Relaxed structures: CdGePAs

Films of CdGePAs with (11-20) faces were cut to different thicknesses. Each has the bulk's composition, and bare surfaces. Indices refer to the conventional cell of the ordered crystal (R3m). The in-plane lattice was held at the bulk's, and all atoms relaxed.

The (11-20) surface of CdGePAs (R3m), 4.1 Å film, relaxed in PBEsol (VASP):
8
Lattice="7.0535 -0.001 0 -2.3841 6.6921 0 0 0 15.0505" pbc="T T F"
P 3.275 0.083 6.071
As 5.764 3.529 6.548
Ge -0.876 5.871 7.097
Cd 3.535 2.226 7.336
Cd 2.343 5.572 7.715
Ge 0.316 2.525 7.954
As 6.956 0.183 8.503
P 2.083 3.429 8.98

The (11-20) surface of CdGePAs (R3m), 6.2 Å film, relaxed in PBEsol (VASP):
12
Lattice="7.0535 -0.001 0 -2.3841 6.6921 0 0 0 17.1011" pbc="T T F"
P 0.996 6.595 6.162
As -1.07 3.409 6.416
Cd 3.597 2.313 6.869
Ge -0.901 5.765 6.97
As 6.909 0.176 8.551
Ge -0.001 2.732 8.551
P 2.173 3.47 8.551
Cd 1.894 5.972 8.551
Ge -0.901 5.765 10.131
Cd 3.597 2.313 10.232
As -1.07 3.409 10.685
P 0.996 6.595 10.939

The (11-20) surface of CdGePAs (R3m), 8.2 Å film, relaxed in PBEsol (VASP):
16
Lattice="7.0535 -0.001 0 -2.3841 6.6921 0 0 0 19.1516" pbc="T T F"
P 0.969 6.628 6.004
As -1.082 3.394 6.543
Cd 3.589 2.23 7.006
Ge -0.831 5.785 6.981
Cd 2.014 5.898 8.284
As 6.99 0.097 8.548
Ge 0.084 2.648 8.563
P 2.225 3.431 8.685
P 3.417 0.085 10.467
As 5.798 3.443 10.603
Ge -1.108 5.994 10.589
Cd 3.206 2.552 10.868
Cd 2.397 5.577 12.146
Ge 0.362 2.439 12.17
As 0.11 0.048 12.609
P 2.161 3.282 13.148
